Relaxed structures: GaAl4NAs4

In GaAl4NAs4, one As atom in 20 (site 1 of 4) was replaced by Si, Se or Te. All runs used one cell of 50 atoms, in which the atoms and the lattice relaxed.

GaAl4NAs4 (Cm), relaxed in PBEsol:
{"group": "Cm", "cell": {"a": 12.692, "b": 3.825, "c": 9.394, "beta": 120.43}, "sites": [["Al", "2a", 0.0075, 0, 0.9947], ["Al", "2a", 0.2054, 0, 0.8091], ["Al", "2a", 0.3309, 0.5, 0.2516], ["Al", "2a", 0.3899, 0, 0.5472], ["As", "2a", 0.1123, 0.5, 0.1652], ["As", "2a", 0.1911, 0, 0.5409], ["As", "2a", 0.3112, 0.5, 0.9787], ["As", "2a", 0.4898, 0.5, 0.7229], ["Ga", "2a", 0.0667, 0.5, 0.3918], ["N", "2a", 0.3952, 0, 0.348]]}

Si substituting for As (site 1 of 4) in GaAl4NAs4 (Cm), 1 in 20, relaxed in r2SCAN:
50
Lattice="4.6621 0 -8.1951 -8.0748 0 -8.1474 -6.3685 9.4727 0.0239" pbc="T T T"
As -4.586 0.002 -14.079
As -4.585 3.787 -14.094
Al -4.14 1.896 -12.65
As -1.643 1.909 -12.605
As -8.012 3.775 -12.581
Al -4.12 5.674 -12.644
Al -10.496 7.578 -12.626
As -7.991 7.578 -12.574
Ga -0.743 0.019 -11.381
Ga -7.111 1.872 -11.357
Ga -7.111 5.664 -11.357
N 1.229 0.054 -11.058
N -5.123 1.889 -11.017
N -5.14 5.63 -11.034
N -11.46 7.578 -10.989
Al -4.748 3.785 -10.204
Al -4.708 7.578 -10.217
Al -11.103 9.46 -10.166
Si -2.366 7.578 -9.577
As -2.361 0.011 -9.508
As -2.364 3.826 -9.516
As -8.729 5.672 -9.484
Al -1.808 1.919 -8.115
Al -8.176 3.764 -8.091
Al -1.81 5.746 -8.097
Al -8.175 7.578 -8.084
Al -1.81 9.411 -8.097
As 0.602 1.902 -8.002
As -5.767 3.781 -7.978
As 0.603 5.685 -7.99
As -5.767 7.578 -7.997
As -12.134 9.471 -7.942
Al -5.21 1.896 -6.582
Al 1.159 3.788 -6.606
Al -5.207 5.688 -6.602
Al -11.564 7.578 -6.555
Al -5.207 9.468 -6.602
As -2.878 1.897 -5.922
As -2.88 5.682 -5.908
As -9.238 7.578 -5.88
Al -2.413 0.009 -4.473
Al -2.433 3.788 -4.479
As -6.281 5.702 -4.429
As -6.281 9.455 -4.429
Ga -5.405 3.811 -3.186
Ga -5.399 7.578 -3.107
N -3.416 3.794 -2.846
Al -3.042 1.898 -2.032
Al -3.029 5.696 -2.019
As -0.657 1.857 -1.345

Si substituting for As (site 1 of 4) in GaAl4NAs4 (Cm), 1 in 20, relaxed in PBEsol:
50
Lattice="4.6701 0 -8.1885 -8.0512 0 -8.1195 -6.3606 9.4571 0.0345" pbc="T T T"
As -4.552 3.786 -14.05
As -4.554 0.002 -14.039
Al -4.11 1.894 -12.607
As -1.62 1.907 -12.576
Al -4.083 5.668 -12.594
Al -10.456 7.566 -12.573
As -7.98 3.767 -12.542
As -7.958 7.566 -12.536
Ga -0.715 0.02 -11.356
Ga -7.074 1.868 -11.32
Ga -7.076 5.655 -11.322
N 1.245 0.049 -11.026
N -5.098 1.886 -10.976
N -5.116 5.626 -10.991
N -11.424 7.566 -10.938
Al -4.733 3.777 -10.193
Al -4.7 7.566 -10.219
Al -11.079 9.448 -10.146
Si -2.357 7.566 -9.58
As -2.344 0.012 -9.498
As -2.348 3.823 -9.507
As -8.705 5.662 -9.464
Al -1.798 1.919 -8.095
Al -8.159 3.755 -8.061
Al -1.807 5.745 -8.084
Al -8.154 7.566 -8.052
Al -1.807 9.386 -8.084
As 0.616 1.901 -7.999
As -5.745 3.774 -7.965
As 0.611 5.677 -7.992
As -5.741 7.566 -7.991
As -12.11 9.454 -7.923
Al -5.196 1.889 -6.563
Al 1.165 3.785 -6.597
Al -5.192 5.68 -6.585
Al -5.192 9.452 -6.585
Al -11.539 7.566 -6.529
As -2.862 1.888 -5.896
As -2.864 5.672 -5.885
As -9.212 7.566 -5.844
Al -2.419 3.78 -4.453
Al -2.393 0.006 -4.44
As -6.26 5.698 -4.405
As -6.26 9.433 -4.405
Ga -5.383 3.806 -3.166
Ga -5.368 7.566 -3.085
N -3.407 3.788 -2.822
Al -3.042 1.898 -2.039
Al -3.028 5.683 -2.027
As -0.658 1.851 -1.354

Se substituting for As (site 1 of 4) in GaAl4NAs4 (Cm), 1 in 20, relaxed in r2SCAN:
50
Lattice="4.6827 0 -8.1506 -8.0363 0 -8.0609 -6.3595 9.5773 0.0449" pbc="T T T"
As -4.527 3.835 -13.958
As -10.893 9.57 -13.915
Al -4.077 1.92 -12.542
As -1.58 1.915 -12.504
As -7.94 3.831 -12.459
Al -4.097 5.758 -12.543
Al -10.401 7.662 -12.497
As -7.926 7.662 -12.459
Ga -0.712 0.003 -11.283
Ga -7.054 1.926 -11.238
Ga -7.072 5.744 -11.238
N -5.074 1.912 -10.921
N -5.073 5.78 -10.912
N -11.427 7.662 -10.889
N -5.073 9.544 -10.912
Al -4.698 0.019 -10.135
Al -4.71 3.832 -10.127
Al -4.788 7.662 -10.141
As -2.336 0.008 -9.412
As -2.339 3.844 -9.422
As -8.696 5.738 -9.367
Se -2.337 7.662 -9.398
Al 4.594 0.044 -8.063
Al -1.786 1.924 -8.05
Al -8.146 3.823 -8.005
Al -1.766 5.702 -8.018
Al -8.144 7.662 -8.023
As 0.632 1.921 -7.936
As -5.728 3.825 -7.891
As 0.637 5.758 -7.946
As -5.723 7.662 -7.884
As -12.082 9.565 -7.857
Al 1.173 0.007 -6.573
Al 1.18 3.836 -6.572
Al -5.179 1.911 -6.528
Al -5.186 5.74 -6.528
Al -11.526 7.662 -6.48
As -2.85 1.911 -5.852
As -2.857 5.754 -5.854
As -9.198 7.662 -5.825
As 0.082 0.016 -4.389
Al -2.4 3.827 -4.436
Al -8.779 9.566 -4.393
As -6.277 5.731 -4.344
Ga -5.306 7.662 -3.285
Ga -5.378 3.82 -3.133
N -3.397 3.834 -2.816
Al -3.034 1.914 -2.021
Al -3.021 5.727 -2.03
As -0.663 1.903 -1.317

Se substituting for As (site 1 of 4) in GaAl4NAs4 (Cm), 1 in 20, relaxed in PBEsol:
50
Lattice="4.6846 0 -8.1404 -8.0082 0 -8.0328 -6.3464 9.5729 0.0538" pbc="T T T"
As -4.495 3.831 -13.914
As -10.849 9.563 -13.859
Al -4.046 1.917 -12.496
As -1.556 1.913 -12.471
Al -4.068 5.752 -12.5
As -7.903 3.83 -12.418
Al -10.358 7.658 -12.438
As -7.886 7.658 -12.415
Ga -0.685 0.004 -11.252
Ga -7.015 1.927 -11.2
Ga -7.031 5.74 -11.198
N -5.048 1.913 -10.879
N -5.045 5.772 -10.869
N -5.045 9.545 -10.869
N -11.391 7.658 -10.835
Al -4.684 0.015 -10.129
Al -4.696 3.832 -10.122
Al -4.767 7.658 -10.129
As -2.323 0.01 -9.4
As -2.326 3.843 -9.412
Se -2.318 7.658 -9.391
As -8.669 5.734 -9.346
Al 4.592 0.043 -8.052
Al -1.776 1.926 -8.03
Al -8.123 3.818 -7.977
Al -1.754 5.701 -7.998
Al -8.12 7.658 -7.995
As 0.646 1.92 -7.935
As -5.701 3.823 -7.881
As 0.653 5.757 -7.943
As -5.695 7.658 -7.87
As -12.039 9.56 -7.836
Al 1.176 0.008 -6.563
Al 1.183 3.834 -6.566
Al -5.164 1.91 -6.512
Al -5.171 5.736 -6.509
Al -11.494 7.658 -6.452
As -2.833 1.913 -5.827
As -2.841 5.753 -5.826
As -9.164 7.658 -5.789
As 0.087 0.021 -4.375
Al -2.384 3.826 -4.41
Al -8.753 9.565 -4.359
As -6.259 5.723 -4.321
Ga -5.293 7.658 -3.266
Ga -5.354 3.817 -3.113
N -3.386 3.831 -2.792
Al -3.034 1.912 -2.036
Al -3.022 5.729 -2.043
As -0.665 1.901 -1.325

Te substituting for As (site 1 of 4) in GaAl4NAs4 (Cm), 1 in 20, relaxed in r2SCAN:
50
Lattice="4.6925 0 -8.1707 -8.0645 0 -8.0874 -6.3785 9.6113 0.0417" pbc="T T T"
Al -3.417 0.175 -16.085
As -4.568 0.009 -13.969
As -4.533 3.845 -14.003
Al -4.099 1.94 -12.566
Al -4.12 5.771 -12.581
As -1.597 1.934 -12.546
As -7.975 3.832 -12.504
Al -10.424 7.689 -12.541
As -7.953 7.689 -12.502
Ga -0.739 0.018 -11.331
Ga -7.081 1.926 -11.277
Ga -7.117 5.749 -11.289
N -5.125 5.774 -10.963
N -5.125 9.604 -10.963
N -5.099 1.928 -10.948
N -11.448 7.689 -10.937
Al -4.717 0.022 -10.166
Al -4.735 3.846 -10.159
Al -4.911 7.689 -10.215
As -2.35 3.822 -9.453
As -8.73 5.772 -9.404
Te -2.34 7.689 -9.416
As -8.73 9.606 -9.404
Al -1.793 1.905 -8.084
As 0.63 1.93 -7.964
Al -8.171 3.862 -8.042
Al -1.731 5.592 -7.956
As 0.668 5.761 -7.951
Al -8.186 7.689 -8.04
As -5.71 0.006 -7.91
As -5.748 3.837 -7.923
As -5.764 7.689 -7.911
Al 1.172 0.012 -6.608
Al 1.203 3.834 -6.584
Al -5.206 5.755 -6.567
Al -5.175 1.933 -6.542
Al -11.566 7.689 -6.502
As -2.847 1.921 -5.874
As -2.882 5.758 -5.84
As -9.236 7.689 -5.834
As 0.085 0.021 -4.424
Al -2.413 3.827 -4.437
As -6.293 5.746 -4.383
Al -8.813 9.607 -4.41
Ga -5.292 7.689 -3.346
Ga -5.395 3.84 -3.148
N -3.413 3.839 -2.819
Al -3.049 1.921 -2.03
Al -3.031 5.745 -2.037
As -0.664 1.945 -1.324

Te substituting for As (site 1 of 4) in GaAl4NAs4 (Cm), 1 in 20, relaxed in PBEsol:
50
Lattice="4.6952 0 -8.1581 -8.0343 0 -8.0548 -6.3648 9.6061 0.0516" pbc="T T T"
Al -3.386 0.178 -16.036
As -4.496 3.842 -13.952
As -4.537 0.005 -13.914
Al -4.066 1.937 -12.515
As -1.572 1.934 -12.51
As -7.937 3.83 -12.459
Al -4.088 5.765 -12.529
Al -10.373 7.685 -12.476
As -7.906 7.685 -12.45
Ga -0.711 0.023 -11.296
Ga -7.04 1.926 -11.233
Ga -7.075 5.741 -11.244
N 1.27 0 -10.965
N -5.071 1.929 -10.9
N -5.095 5.764 -10.914
N -11.407 7.685 -10.876
Al -4.702 0.018 -10.158
Al -4.89 7.685 -10.201
Al -4.719 3.845 -10.148
As -2.336 3.822 -9.44
As -8.702 5.769 -9.377
Te -2.321 7.685 -9.397
As -8.702 9.6 -9.377
Al -1.783 1.907 -8.062
As 0.644 1.931 -7.959
Al -8.148 3.857 -8.01
Al -8.159 7.685 -8.006
As -5.678 0.004 -7.895
As -5.721 3.832 -7.907
Al -1.717 5.586 -7.93
As 0.687 5.76 -7.947
As -5.734 7.685 -7.895
Al 1.174 0.013 -6.598
Al 1.209 3.833 -6.574
Al -5.156 1.931 -6.523
Al -5.19 5.751 -6.546
Al -11.532 7.685 -6.47
As -2.826 1.922 -5.846
As -2.867 5.758 -5.807
As -9.201 7.685 -5.793
As 0.092 0.024 -4.409
Al -2.397 3.826 -4.408
As -6.273 5.739 -4.357
Al -8.783 9.604 -4.371
Ga -5.273 7.685 -3.328
Ga -5.371 3.837 -3.127
N -3.402 3.835 -2.794
Al -3.032 5.746 -2.051
Al -3.049 1.918 -2.041
As -0.666 1.942 -1.334
